Relaxed structures from a DFT study of P on O's site in BaTiO3 (P4mm)

They can include metastable forms and reference structures, such as a clean host or a free molecule. Learned potentials proposed many of the starting structures, and made any amorphous part.

A periodic cell (Ba12O35PTi12, charge -1), relaxed in r2SCAN:
60
Lattice="-3.972 -7.944 -4.1134 3.972 -7.944 4.1134 -7.944 3.972 4.1134" pbc="T T T"
Ti -5.917 -5.966 -2.141
O -1.974 -11.92 -2.023
O -3.943 -9.93 -2.032
O -5.953 -7.928 -2.02
O -7.942 -5.955 -2.025
O -1.975 -7.982 -1.873
O -4.011 -5.95 -1.873
Ti -1.996 -5.962 -1.884
O -1.977 -3.936 -1.866
Ba -0.085 -11.846 -0.021
Ba -3.985 -7.957 0.002
Ba 0.019 -7.975 0.023
Ba -7.86 -4.046 -0.017
Ba -4.005 -3.937 0.036
Ba 0.013 -3.935 0.021
Ba -0.093 -0.081 -0.022
O -1.937 -13.897 0.107
O -1.967 -9.924 0.102
O -5.952 -5.953 0.103
O -9.916 -5.901 0.105
O -6.004 -1.981 0.124
O -2.004 -1.986 0.109
O -1.975 -5.961 0.154
Ti -6.002 -9.934 1.868
O -3.931 -9.935 1.971
Ti -2.046 -9.927 1.97
O -5.963 -7.922 1.978
Ti -5.966 -5.997 1.958
Ti -1.973 -5.955 2.033
Ti -9.954 -5.908 1.991
Ti -6.024 -1.983 2.007
Ti -2.046 -2 2.018
O -1.974 -11.906 2.109
O 0.02 -9.927 2.115
O -1.967 -7.95 2.123
O 1.993 -7.922 2.099
O -7.922 -5.958 2.102
O -3.961 -5.963 2.115
O 0.002 -5.959 2.105
O -5.954 -3.971 2.123
O -1.977 -3.985 2.106
O -3.963 -1.981 2.101
O -5.953 0.003 2.107
O -7.911 -1.983 2.236
O -1.978 -1.986 4.046
Ba 0.005 -7.96 4.109
Ba -3.902 -7.874 4.104
Ba -4.005 -3.998 4.068
Ba 0.027 -3.978 4.074
Ba -3.997 0.027 4.062
P -5.962 -9.935 4.156
O -5.958 -6.009 4.243
O -1.95 -5.963 4.176
O -5.969 -1.981 4.195
Ti -5.995 -6.019 6.127
Ti -1.972 -5.918 6.072
O -1.983 -3.999 6.066
Ti -5.943 -1.992 6.059
O -3.989 -1.988 6.053
O -3.945 -5.957 6.206

A periodic cell (Ba12O35PTi12, charge +1), relaxed in r2SCAN:
60
Lattice="-3.972 -7.944 -4.1134 3.972 -7.944 4.1134 -7.944 3.972 4.1134" pbc="T T T"
O -3.461 -5.958 -2.727
Ti -6.134 -5.957 -2.19
O -1.991 -11.892 -2.018
O -3.952 -9.905 -2.015
O -5.893 -7.875 -2.014
O -7.942 -5.951 -2.033
O -1.892 -7.986 -1.815
O -1.908 -3.936 -1.81
Ti -1.729 -5.984 -1.713
Ba -0.141 -11.763 -0.082
Ba -3.979 -7.968 -0.001
O -5.875 -5.937 0.028
Ba -7.893 -4.017 0.009
Ba -3.974 -3.952 0.018
O -2.029 -13.884 0.078
O -9.931 -5.883 0.095
Ba 0.063 -3.926 0.072
O -5.973 -1.988 0.123
O -2.016 -1.992 0.143
O -2.046 -9.925 0.185
O -2.049 -5.965 0.158
Ti -6.043 -9.932 1.88
Ti -5.949 -5.999 1.909
Ti 1.924 -10.019 2.002
Ti -2.045 -9.923 2.026
O -5.96 -7.907 1.965
Ti -9.943 -5.896 1.956
Ti -5.904 -1.986 1.989
Ti -1.998 -2 2.013
O -1.935 -11.957 2.12
O -0.009 -9.953 2.132
O -1.997 -7.965 2.139
O 1.971 -7.936 2.107
O -3.968 -5.963 2.124
Ti -1.988 -5.957 2.116
O -0.034 -5.958 2.093
O -7.908 -5.943 2.052
O -5.928 -3.957 2.102
O -1.986 -3.967 2.119
O -3.954 -1.962 2.106
O -5.937 0.013 2.101
O -4.038 -9.95 2.171
O -7.843 -1.986 2.246
Ba 3.821 -8.08 4.038
Ba -0.013 -7.965 4.086
Ba -3.954 -7.903 4.122
Ba -4.032 -3.989 4.085
Ba -0.016 -3.948 4.074
O -1.998 -1.975 4.108
Ba -4.004 0.021 4.083
O -1.984 -5.974 4.155
Ba -7.872 -4.039 4.184
O -5.953 -1.978 4.229
P -6.171 -9.926 4.312
O -5.973 -6.028 4.263
Ti -2.077 -5.922 6.069
O -2.002 -4.022 6.072
Ti -5.967 -1.996 6.078
O -3.997 -1.984 6.134
O -3.949 -5.972 6.189

A periodic cell (Ba12O35PTi12, charge +3), relaxed in r2SCAN:
60
Lattice="-3.972 -7.944 -4.1134 3.972 -7.944 4.1134 -7.944 3.972 4.1134" pbc="T T T"
O -3.762 -5.909 -2.257
Ti -6.074 -5.952 -2.216
O -3.945 -9.908 -2.079
O -5.901 -7.901 -2.065
O -1.916 -8.065 -1.955
Ti -1.576 -6.349 -1.538
Ba -0.305 -11.624 -0.23
O -5.956 -9.913 0.043
Ba -4.015 -7.964 -0.007
O -9.948 -5.932 0.012
Ba -7.921 -3.991 -0.049
Ba -3.957 -4.009 -0.043
O -1.958 -2.049 0.041
O -1.986 -13.862 0.058
Ba 0.112 -8.065 0.127
O -5.895 -5.948 0.051
O -5.943 -2.001 0.114
O -2.094 -9.847 0.203
O -1.993 -5.961 0.226
Ti -6.026 -9.909 1.842
Ti -9.992 -5.992 1.823
Ti -5.954 -5.98 1.907
Ti -5.833 -2.051 1.948
Ti -1.966 -2.03 1.907
O -9.933 -0.222 1.926
Ti -2.072 -9.943 2.03
O -7.93 -5.927 1.989
O -3.949 -13.876 2.061
O -1.975 -11.908 2.1
O -5.982 -11.849 2.142
O 0.038 -9.975 2.107
O -7.944 -9.89 2.109
O 2.008 -7.988 2.087
O -5.961 -7.931 2.076
O -3.943 -5.976 2.124
Ti -1.994 -6 2.134
O 0.032 -5.973 2.112
O -5.886 -3.977 2.093
O -1.953 -3.939 2.11
O -3.921 -1.975 2.068
O -5.933 0.031 2.087
O -4.027 -9.904 2.195
O -1.955 -7.93 2.178
O -7.794 -2.081 2.201
Ba -3.955 0.013 4.026
Ba 0.015 -7.958 4.09
Ba -3.922 -7.915 4.075
Ba -3.975 -3.984 4.075
Ba -0.036 -3.954 4.089
Ba -7.918 -0.011 4.103
O -5.963 -6.001 4.228
O -1.984 -5.932 4.198
O -5.921 -2.005 4.225
P -6.525 -9.333 5.025
Ti -2.054 -5.993 6.091
Ti -5.998 -5.901 6.068
Ti -5.973 -1.962 6.052
O -6.011 0.023 6.11
O -3.965 -6.013 6.192
Ba -4.041 -4.003 8.139

A periodic cell (Ba12O35PTi12, atomic moments summing to 0.6 μB), relaxed in r2SCAN:
60
Lattice="-3.972 -7.944 -4.1134 3.972 -7.944 4.1134 -7.944 3.972 4.1134" pbc="T T T"
Ti -5.968 -5.974 -2.156
O -1.958 -11.917 -2.015
O -3.939 -9.934 -2.032
O -5.938 -7.928 -2.019
O -7.911 -5.96 -2.029
O -1.96 -7.991 -1.855
O -3.932 -5.959 -1.947
O -1.97 -3.928 -1.853
Ti -2.006 -5.964 -1.782
Ba -0.094 -11.827 -0.015
Ba -3.991 -7.961 -0.001
Ba 0.028 -7.976 0.03
Ba -7.861 -4.059 -0.025
Ba -4.002 -3.946 0.032
Ba 0.018 -3.937 0.028
Ba -0.114 -0.099 -0.021
O -1.94 -13.895 0.102
O -1.987 -9.93 0.129
O -9.913 -5.897 0.095
O -5.934 -5.945 0.09
O -5.996 -1.981 0.11
O -2.002 -1.983 0.106
O -1.96 -5.965 0.163
Ti -6.008 -9.936 1.806
Ti 1.936 -9.988 2.005
O -3.965 -9.93 2.04
Ti -2.043 -9.93 1.985
O -5.957 -7.915 1.966
Ti -5.985 -6.006 1.952
Ti -9.969 -5.911 1.979
Ti -6.015 -1.988 1.975
Ti -2.044 -2.003 1.986
O -1.964 -11.914 2.113
O 0.011 -9.922 2.117
O -1.971 -7.944 2.125
O 2.002 -7.931 2.103
O -7.909 -5.956 2.094
O -3.944 -5.955 2.113
Ti -2.002 -5.953 2.086
O 0.022 -5.959 2.117
O -5.957 -3.954 2.112
O -1.974 -3.98 2.105
O -3.967 -1.979 2.088
O -5.952 0.003 2.1
O -7.942 -1.977 2.175
O -1.979 -1.983 4.04
Ba 0.001 -7.954 4.108
Ba -3.905 -7.857 4.11
Ba -4.02 -3.989 4.067
Ba 0.016 -3.973 4.075
Ba -4.011 0.017 4.052
P -5.947 -9.934 4.154
O -5.958 -6.011 4.242
O -1.955 -5.967 4.163
O -5.965 -1.98 4.213
Ti -2.005 -5.915 6.075
O -1.974 -4.01 6.058
Ti -5.978 -1.991 6.068
O -3.943 -1.991 6.118
O -3.929 -5.956 6.201

A periodic cell (Ba12O35PTi12, charge +2, atomic moments summing to 0.6 μB), relaxed in r2SCAN:
60
Lattice="-3.972 -7.944 -4.1134 3.972 -7.944 4.1134 -7.944 3.972 4.1134" pbc="T T T"
O -3.453 -5.949 -2.719
Ti -6.145 -5.956 -2.197
O -2.004 -11.857 -2.03
O -3.951 -9.886 -2.025
O -5.895 -7.875 -2.018
O -7.948 -5.94 -2.033
O -1.892 -7.937 -1.854
O -1.905 -3.973 -1.863
Ti -1.697 -6.018 -1.651
Ba -0.184 -11.744 -0.107
Ba -3.981 -7.963 0.012
Ba -7.885 -4.012 0.007
Ba -3.98 -3.96 0.021
O -2.022 -13.882 0.078
Ba 0.073 -8.027 0.086
O -5.888 -5.956 0.062
O -9.937 -5.88 0.079
Ba 0.059 -3.93 0.076
O -5.976 -1.99 0.139
O -2.015 -2.006 0.133
O -2.047 -9.905 0.188
O -2.048 -5.958 0.179
Ti -6.051 -9.925 1.832
Ti -5.951 -5.981 1.935
Ti -9.957 -5.919 1.93
Ti 1.911 -10.044 1.983
Ti -2.06 -9.922 2.027
O -5.969 -7.958 2.038
Ti -5.895 -1.986 1.997
Ti -2.002 -2 1.995
O -1.93 -11.964 2.127
O -0.002 -9.966 2.13
O 1.962 -7.935 2.098
O -3.972 -5.977 2.137
Ti -1.984 -5.958 2.141
O -0.035 -5.951 2.104
O -7.918 -5.936 2.053
O -5.925 -3.974 2.11
O -1.987 -3.962 2.126
O -3.953 -1.961 2.108
O -5.94 0.027 2.107
O -4.027 -9.95 2.165
O -1.99 -7.958 2.156
O -7.831 -1.993 2.272
Ba 3.794 -8.091 4.013
Ba -0.017 -7.968 4.085
Ba -3.942 -7.91 4.124
Ba -4.034 -3.996 4.088
Ba -0.013 -3.946 4.076
O -1.995 -1.973 4.108
Ba -4.006 0.029 4.083
O -1.991 -5.953 4.178
O -5.956 -1.976 4.228
O -5.977 -6.033 4.25
P -6.228 -9.912 4.369
Ti -2.081 -5.932 6.09
Ti -5.971 -2.019 6.068
O -4.008 -1.977 6.124
O -3.952 -5.972 6.189
O -2.011 -3.974 6.151

A periodic cell (Ba12O35PTi12, charge +4, atomic moments summing to 0.8 μB), relaxed in r2SCAN:
60
Lattice="-3.972 -7.944 -4.1134 3.972 -7.944 4.1134 -7.944 3.972 4.1134" pbc="T T T"
O -3.757 -5.917 -2.287
Ti -6.103 -5.967 -2.218
O -3.944 -9.896 -2.077
O -5.902 -7.889 -2.068
O -1.927 -8.03 -1.969
Ti -1.565 -6.349 -1.512
Ba -0.315 -11.594 -0.253
O -5.964 -9.913 0.04
Ba -4.025 -7.977 0.01
O -9.948 -5.923 0.01
Ba -7.908 -4.003 -0.05
Ba -3.975 -4 -0.023
O -1.959 -2.056 0.035
O -1.984 -13.855 0.061
Ba 0.127 -8.071 0.135
O -5.898 -5.958 0.069
O -5.943 -2 0.117
O -2.083 -9.846 0.19
O -1.965 -5.982 0.193
Ti -6.026 -9.928 1.833
Ti -9.999 -5.987 1.825
Ti -5.964 -5.986 1.923
Ti -1.963 -2.038 1.904
Ti -2.071 -9.957 2.028
O -7.935 -5.91 2
Ti -5.821 -2.055 1.952
O -3.964 -13.875 2.059
O -1.958 -11.911 2.097
O -5.983 -11.847 2.138
O 0.057 -9.99 2.103
O -7.935 -9.883 2.141
O 2.012 -7.98 2.087
O -5.961 -7.939 2.121
O -3.921 -5.971 2.107
O 0.039 -5.967 2.106
O -5.89 -3.97 2.1
O -1.949 -3.938 2.092
O -3.923 -1.975 2.066
O -5.933 0.037 2.086
O -4.014 -9.912 2.186
O -1.943 -7.925 2.164
Ti -1.997 -6.009 2.182
O -7.816 -2.064 2.187
Ba -3.957 0.013 4.038
Ba 0.014 -7.968 4.087
Ba -3.91 -7.916 4.071
Ba -3.976 -3.986 4.077
Ba -0.036 -3.953 4.087
Ba -7.899 -0.001 4.119
O -5.955 -6.001 4.23
O -1.982 -5.935 4.18
O -5.917 -1.999 4.231
P -6.593 -9.314 5.031
O -5.976 -8.213 5.981
Ti -2.06 -6.006 6.105
Ti -5.989 -5.868 6.072
Ti -5.977 -1.954 6.059
O -6.01 0.042 6.113
O -3.97 -6.024 6.193
Ba -4.048 -4.026 8.129

A periodic cell (Ba12O35PTi12, charge -1), relaxed in r2SCAN:
60
Lattice="-3.972 -7.944 -4.1134 3.972 -7.944 4.1134 -7.944 3.972 4.1134" pbc="T T T"
Ti -5.93 -5.951 -2.153
O -5.901 -7.946 -1.99
P -1.971 -7.946 -1.972
O -7.924 -5.964 -2.012
O -3.999 -5.816 -2.032
O -1.983 -3.847 -1.953
Ba -7.909 -3.975 -0.087
Ba -3.994 -3.947 0.008
O -1.985 -13.922 0.112
O -1.995 -10.02 0.148
O -5.951 -9.944 0.126
Ba -4.048 -7.942 0.073
Ba 0.061 -7.936 0.076
O -5.95 -5.952 0.104
O -5.951 -1.984 0.1
O -1.99 -1.972 0.113
O -1.998 -5.855 0.153
Ti -9.951 -6.163 1.892
Ti -9.952 -1.784 1.894
Ti -5.965 -9.924 1.994
Ti -1.996 -9.943 1.956
Ti -6.006 -5.96 1.961
Ti -2.005 -5.943 1.964
Ti -5.995 -1.977 1.951
Ti -1.969 -2.003 1.962
O -5.944 -11.916 2.149
O -1.99 -11.911 2.118
O -7.941 -9.95 2.093
O -3.969 -9.929 2.112
O 0.008 -9.907 2.105
O -5.942 -7.952 2.1
O -1.991 -7.938 2.096
O 1.992 -7.944 2.126
O -7.909 -6.1 2.068
O 0.004 -5.973 2.108
O -3.98 -5.948 2.115
O -6.008 -3.97 2.108
O -2.014 -3.975 2.145
O -0.034 -2.135 2.077
O -3.965 -1.991 2.102
O -7.899 -1.839 2.068
O -5.915 0.009 2.078
O 1.991 -4.096 2.163
Ba -3.936 -0.04 4.047
O -5.961 -9.782 4.148
Ba -7.966 -7.927 4.078
Ba -3.942 -7.904 4.058
Ba -0.009 -7.943 4.107
Ba -3.964 -3.969 4.077
Ba -0.024 -3.997 4.116
Ba -7.965 -0.017 4.079
O -5.957 1.837 4.143
O -5.961 -5.945 4.215
O -1.979 -5.947 4.238
O -5.955 -1.989 4.216
Ti -1.981 -5.978 6.103
Ti -5.963 -5.926 6.074
Ti -5.962 -2.018 6.074
O -3.964 -5.948 6.204
Ba -4.007 -3.977 8.155

A periodic cell (Ba12O35PTi12, charge +1), relaxed in r2SCAN:
60
Lattice="-3.972 -7.944 -4.1134 3.972 -7.944 4.1134 -7.944 3.972 4.1134" pbc="T T T"
Ti -6.092 -5.997 -2.11
O -5.945 -7.959 -1.953
O -3.492 -6.557 -1.995
O -7.905 -5.94 -2.009
P -2.248 -7.762 -1.943
Ba -7.905 -3.979 -0.056
Ba 0.022 -7.905 0.03
Ba -3.934 -3.992 0.001
O -5.946 -5.949 0.096
O -5.901 -2.004 0.088
O -1.985 -1.968 0.128
O -1.929 -13.94 0.161
O -1.989 -10.029 0.171
O -5.955 -9.943 0.156
Ba -4.081 -8.004 0.212
O -1.924 -5.848 0.197
Ti -9.655 -1.667 1.785
Ti -9.953 -6.125 1.91
Ti -5.867 -2.011 1.927
Ti -5.985 -10.002 2.013
Ti -1.978 -9.929 1.976
Ti -5.938 -5.952 1.976
Ti -1.931 -5.904 1.981
Ti -1.941 -1.973 1.971
O -7.837 -1.836 2.045
O -1.825 -12.028 2.144
O 1.91 -11.796 2.146
O -3.933 -9.974 2.129
O -7.943 -9.937 2.114
O 0.024 -9.888 2.093
O -1.978 -7.955 2.101
O -6.022 -7.855 2.105
O 1.987 -7.939 2.089
O 0.024 -5.968 2.147
O -8.065 -5.856 2.094
O -4.012 -5.926 2.106
O 1.977 -4.04 2.126
O -5.981 -3.932 2.107
O -0.025 -2.07 2.098
O -3.958 -1.998 2.112
O -5.894 0.022 2.074
O -5.958 -11.892 2.16
O -1.983 -3.97 2.16
Ba -3.881 -7.862 4.002
O -5.868 -9.732 4.087
Ba -7.976 -7.926 4.065
Ba -0.001 -7.944 4.088
Ba -3.954 -3.966 4.075
Ba -0.012 -3.984 4.126
Ba -7.94 0.01 4.104
Ba -3.951 -0.039 4.1
O -5.963 1.872 4.142
O -5.979 -5.931 4.191
O -5.951 -1.977 4.233
O -1.965 -5.934 4.253
Ti -6.018 -5.9 6.031
Ti -2.059 -6.026 6.113
Ti -5.955 -2.01 6.065
O -3.968 -5.979 6.178
Ba -4.039 -4.01 8.093

A periodic cell (Ba12O35PTi12, charge +3), relaxed in r2SCAN:
60
Lattice="-3.972 -7.944 -4.1134 3.972 -7.944 4.1134 -7.944 3.972 4.1134" pbc="T T T"
Ti -6.038 -6.075 -2.262
O -3.884 -9.843 -2.039
O -5.936 -7.938 -2.046
O -4.111 -5.902 -1.909
Ti -2.392 -5.543 -1.597
Ba -7.733 -4.113 -0.371
O -1.958 -13.928 0.036
O -5.953 -9.915 0.038
O -1.956 -9.847 0.006
Ba -4.029 -7.949 0.044
Ba 0.021 -3.965 0.023
Ba 0.044 -7.961 0.148
O -9.884 -5.949 0.092
Ba -4.106 -3.85 0.109
O -1.983 -1.992 0.115
O -5.953 -6.005 0.166
O -2.082 -5.844 0.184
O -6.016 -1.991 0.153
P -9.26 -3.272 1.677
Ti -5.988 -9.94 1.839
Ti -2.01 -9.958 1.86
Ti -9.88 -6.122 1.943
Ti -1.94 -2.025 1.945
O -1.929 -11.864 1.963
O -3.935 -9.943 2.046
Ti -6.026 -5.932 2.001
Ti -5.9 -1.98 1.997
O -3.961 1.908 2.009
O -7.878 -9.957 2.114
O 0.009 -9.904 2.107
O -9.897 -7.941 2.084
O -1.985 -7.902 2.088
O 2.002 -7.926 2.114
O -7.927 -6.018 2.138
O 0.05 -5.947 2.105
O -5.977 -4.005 2.125
O -1.962 -3.916 2.135
O -4.002 -1.977 2.097
O -6.055 -0.058 2.123
O -5.929 -8.038 2.164
O -3.954 -5.961 2.166
Ti -2.091 -6.003 2.158
O -8.084 -2.236 2.165
Ba -0.003 -3.986 4.046
Ba -7.928 -7.973 4.068
Ba -4.027 -8.023 4.117
Ba -0.049 -7.979 4.086
Ba -3.997 -3.965 4.095
Ba -3.968 -0.019 4.059
O -2.007 -5.987 4.173
O -5.97 -5.942 4.234
O -5.963 -1.994 4.221
O -5.885 -10.272 4.604
Ti -6.013 -5.905 6.072
Ti -2.073 -5.949 6.073
Ti -6.001 -2.039 6.081
O -5.891 -7.797 6.212
O -3.938 -5.93 6.208
O -1.946 -4.011 6.17
Ba -4.004 -4.013 8.146

A periodic cell (Ba12O35PTi12, atomic moments summing to 0.6 μB), relaxed in r2SCAN:
60
Lattice="-3.972 -7.944 -4.1134 3.972 -7.944 4.1134 -7.944 3.972 4.1134" pbc="T T T"
Ti -5.951 -5.957 -2.16
O -5.902 -7.946 -1.985
O -7.92 -5.97 -2.021
O -3.945 -5.884 -2.039
O -1.98 -3.842 -1.958
P -1.971 -7.938 -1.946
Ba -7.911 -3.973 -0.107
Ba -3.99 -3.947 0.002
O -1.975 -13.923 0.113
O -5.944 -9.932 0.122
Ba -4.048 -7.936 0.097
Ba 0.058 -7.931 0.102
O -5.952 -5.941 0.106
O -5.961 -1.99 0.104
O -1.979 -1.962 0.118
O -1.997 -10.018 0.167
O -1.999 -5.847 0.174
Ti -9.963 -6.208 1.856
Ti -6 -1.987 1.946
Ti -9.961 -1.727 1.858
Ti -5.975 -9.928 1.985
Ti -1.996 -9.931 1.965
Ti -6.003 -5.942 1.956
Ti -2.003 -5.931 1.973
Ti -1.99 -1.989 1.959
O -5.945 -11.909 2.144
O -1.969 -11.934 2.128
O -7.939 -9.945 2.086
O -3.969 -9.922 2.117
O 0.014 -9.902 2.114
O -5.965 -7.918 2.086
O -1.989 -7.932 2.101
O 1.997 -7.94 2.122
O -7.957 -6.014 2.059
O 0.017 -5.968 2.113
O -3.984 -5.93 2.117
O -6 -3.957 2.111
O -1.976 -3.948 2.149
O 0.027 -2.063 2.066
O -3.961 -1.984 2.092
O -7.953 -1.906 2.058
O -5.948 -0.005 2.072
O 2 -4.091 2.155
Ba -3.943 -7.892 4.047
Ba -3.936 -0.041 4.041
O -5.965 -9.764 4.134
Ba -7.977 -7.906 4.068
Ba -0.016 -7.939 4.106
Ba -3.96 -3.96 4.072
Ba -0.02 -3.984 4.119
Ba -7.979 -0.024 4.067
O -5.955 1.831 4.127
O -5.97 -5.932 4.215
O -1.98 -5.94 4.234
O -5.962 -1.988 4.213
Ti -1.996 -5.983 6.09
Ti -5.967 -5.906 6.067
Ti -5.968 -2.026 6.068
O -3.966 -5.939 6.198
Ba -4.004 -3.971 8.143

A periodic cell (Ba12O35PTi12, charge +2, atomic moments summing to 0.6 μB), relaxed in r2SCAN:
60
Lattice="-3.972 -7.944 -4.1134 3.972 -7.944 4.1134 -7.944 3.972 4.1134" pbc="T T T"
Ti -6.117 -5.993 -2.111
O -1.99 -11.983 -1.973
O -5.944 -7.955 -1.953
O -3.479 -6.559 -1.985
O -7.924 -5.933 -2.004
P -2.304 -7.708 -1.91
Ba -7.886 -3.973 -0.054
Ba -3.949 -3.982 -0.006
O -1.998 -9.981 0.116
O -9.951 -5.984 0.128
O -5.953 -5.949 0.092
O -1.916 -5.893 0.131
O -5.9 -1.982 0.083
O -1.992 -1.963 0.122
O -1.933 -13.938 0.167
O -5.973 -9.953 0.163
Ba -4.135 -8.025 0.232
Ti -9.618 -1.617 1.802
Ti -1.937 -5.909 1.939
Ti -5.856 -2.001 1.92
Ti -6.004 -10.013 2.013
Ti -1.986 -9.92 1.952
Ti -9.956 -6.171 1.972
Ti -5.95 -5.948 1.975
Ti -1.951 -1.965 1.961
O -1.849 -12.009 2.128
O 1.904 -11.777 2.149
O -3.93 -9.973 2.122
O -7.945 -9.938 2.129
O 0.018 -9.883 2.069
O -1.984 -7.955 2.081
O -6.019 -7.862 2.119
O 1.979 -7.932 2.083
O 0.02 -5.965 2.128
O -8.057 -5.86 2.112
O -4.01 -5.931 2.081
O -1.988 -3.99 2.12
O -5.982 -3.922 2.099
O -0.037 -2.074 2.118
O -3.958 -1.991 2.11
O -7.826 -1.816 2.05
O -5.894 0.045 2.105
O -5.96 -11.899 2.165
Ba -3.878 -7.855 3.985
O -5.862 -9.785 4.128
Ba -7.973 -7.931 4.076
Ba -0.007 -7.94 4.078
Ba -3.956 -3.968 4.059
Ba -0.029 -3.99 4.124
Ba -7.901 -3.935 4.129
Ba -7.932 0.031 4.11
Ba -3.963 -0.029 4.105
O -5.971 -5.925 4.187
O -1.973 -5.936 4.246
O -5.947 -1.974 4.238
Ti -6.018 -5.89 6.022
Ti -2.065 -6.012 6.086
Ti -5.962 -2.024 6.061
O -3.969 -5.973 6.179
Ba -4.075 -4.024 8.068

A periodic cell (Ba12O35PTi12, charge +5), relaxed in r2SCAN:
60
Lattice="-3.972 -7.944 -4.1134 3.972 -7.944 4.1134 -7.944 3.972 4.1134" pbc="T T T"
Ti -6.057 -6.009 -2.282
O -3.88 -9.942 -2.135
O -4.13 -6.14 -2.063
O -1.981 -3.901 -2
Ti -1.929 -10.096 -1.821
Ti -2.679 -5.403 -1.365
Ba -7.707 -4.19 -0.289
O -1.944 -9.968 -0.05
Ba -0.001 -7.985 0.027
Ba -0.009 -3.985 0.03
Ba -4.032 -8.037 0.056
O -5.899 -6.048 0.15
O -2.004 -2.031 0.116
O -1.996 -6.015 0.168
Ba -4.166 -3.779 0.235
P -9.389 -2.685 1.411
O -9.721 -4.195 1.586
O -7.941 -2.319 1.808
Ti -5.978 -9.968 1.899
Ti -1.894 -1.959 1.944
O -1.927 -12.065 1.986
O -3.905 -10.026 1.995
O -7.946 -6.069 2.032
Ti -5.993 -5.969 1.976
Ti 1.913 -6.029 2.003
O 0.027 -9.966 2.069
O -5.917 -8.08 2.121
O -1.98 -8.01 2.053
O -3.941 -6.009 2.121
O 0.062 -5.979 2.062
Ti -2.086 -5.93 2.114
O -5.956 -4.059 2.11
O -1.991 -4.037 2.096
O -4.051 -2.005 2.103
O -6.042 -0.07 2.137
O -2 -0.098 2.067
O -4.01 1.826 2.057
Ti -2.022 -9.884 2.156
Ti -5.893 -1.956 2.171
O -5.744 -10.204 4.077
O -2.007 -9.946 4.051
Ba -7.91 -8.023 4.065
Ba -4.018 -7.993 4.081
Ba -0.013 -8.005 4.073
O -1.995 -6.037 4.086
O 1.966 -6.021 4.088
Ba -4.009 -3.975 4.104
Ba -0.012 -3.998 4.079
O -6.019 -2.018 4.091
Ba -3.904 -0.076 4.104
O -5.968 -5.993 4.216
O -1.969 -2.057 4.166
Ti -2.053 -5.99 5.888
Ti -6.037 -5.911 6.044
O -5.932 -0.008 6.09
O -3.913 -6.008 6.242
O -1.938 -4.15 6.202
O -5.958 -3.977 6.16
O -3.924 -2.056 6.182
Ba -4.027 -4.021 8.117

A periodic cell (Ba12O35PTi12, charge +4, atomic moments summing to 0.7 μB), relaxed in r2SCAN:
60
Lattice="-3.972 -7.944 -4.1134 3.972 -7.944 4.1134 -7.944 3.972 4.1134" pbc="T T T"
Ti -6.033 -6.082 -2.284
O -5.928 -7.935 -2.057
O -3.896 -9.85 -2.034
O -4.087 -5.907 -1.924
Ti -2.387 -5.533 -1.599
Ba -7.693 -4.141 -0.435
O -1.954 -13.929 0.023
O -5.957 -9.914 0.025
O -1.965 -9.843 0.005
Ba -4.046 -7.943 0.059
O -9.877 -5.904 0.119
O -2.071 -5.877 0.148
Ba -4.114 -3.834 0.122
O -1.981 -1.99 0.108
Ba 0.048 -7.97 0.163
O -5.946 -5.995 0.173
O -6.022 -1.99 0.177
P -9.181 -3.28 1.633
Ti -5.993 -9.93 1.825
Ti -2.015 -9.95 1.861
Ti -1.912 -2.023 1.942
O -1.922 -11.866 1.959
Ti -9.882 -6.131 1.966
Ti -6.018 -5.905 2.003
Ti -5.848 -1.952 2.018
O 2.021 -11.799 2.119
O -7.884 -9.96 2.105
O -3.94 -9.941 2.052
O 0.011 -9.9 2.109
O -9.894 -7.939 2.077
O -1.984 -7.901 2.087
O 1.998 -7.931 2.102
O -7.944 -5.958 2.141
O 0.049 -5.945 2.097
O -5.967 -3.995 2.129
O -1.965 -3.925 2.118
O -3.99 -1.967 2.093
O -6.043 -0.042 2.133
O -5.935 -8.031 2.156
O -3.95 -5.953 2.155
Ti -2.083 -5.991 2.163
O -8.092 -2.268 2.166
Ba -0.006 -3.989 4.048
Ba -7.933 -7.959 4.058
Ba -4.01 -8 4.104
Ba -0.05 -7.969 4.082
Ba -3.994 -3.964 4.097
Ba -7.911 0.019 4.144
Ba -3.961 -0.003 4.063
O -5.962 -5.951 4.246
O -2.011 -5.984 4.161
O -5.967 -1.992 4.213
O -5.875 -10.324 4.627
O 0.018 -6.037 6.106
Ti -6.009 -5.878 6.078
Ti -2.074 -5.941 6.062
Ti -5.995 -2.03 6.072
O -3.945 -5.944 6.209
O -1.944 -4.011 6.168
Ba -4.008 -4.024 8.126
